Computed properties of InB3N2As2 (Pmm2)

InB3N2As2 was modelled from AlB3N2As2 (Pmm2; itself made from BN by substitution) by replacing Al by In.

How was it computed?
We optimised the atoms and lattice with plane-wave rVV10 in our DFT code, keeping the symmetry.

Computing times, on virtual CPUs of a shared Intel Xeon (Granite Rapids) server
Method | k-points | One run
rVV10 (our DFT code) | 11×6×7 | 98 s on 1 CPU
r2SCAN (our DFT code) | 11×6×7 | 4.6 min on 2 CPUs
One run is the wall time to compute the 8-atom cell from scratch, at fixed geometry with those k-points, plus any analysis of its bands, orbitals and charges, which differs between methods.

A machine-learned potential finds that this structure, once disturbed, distorts and gains at least 378 meV per atom. The density of states is a broadened average over interpolated bands, and can be 20% or more from the value at the Fermi level itself. The orbitals' densities at the program's own Fermi level add up to more than the rVV10 density of states. Two such values in three are over 10% too low, and some by half. The geometry comes from the rVV10 functional, which tends to make lattice constants too large, by up to about 3%.

Where are the atoms?
The crystal is orthorhombic (Pmm2). Its primitive cell in POSCAR format:
InB3N2As2
1.0
3.2983 0 0
0 6.3679 0
0 0 5.8302
B N In As
3 2 1 2
Direct
0.5 0.5 0.0191
0.5 0 0.5402
0 0.5 0.6408
0.5 0 0.3091
0.5 0.5 0.7667
0 0 0.1172
0 0.5 0.2312
0 0 0.7089

What is known of its stability?
At 0 K, rVV10 finds it unstable, with imaginary vibration at the zone centre (down to 435i cm⁻¹). In rVV10 it is unstable against its elements.

What does the calculation predict?
Formation energy (eV/atom): rVV10 gives 0.384
Volume per atom (Å³): rVV10 gives 15.31
Density of states at E_F (states/eV per atom): rVV10 gives 0.03
Highest phonon at Γ (cm⁻¹): rVV10 gives 1473

It has no band gap in rVV10, and the states at the Fermi level are mainly As p and N p. Local-orbital LDA in the program CP2K disagrees on the volume per atom, giving 13.87 Å³. The tight-binding model GFN1-xTB has no result, as it relaxes the crystal to another structure.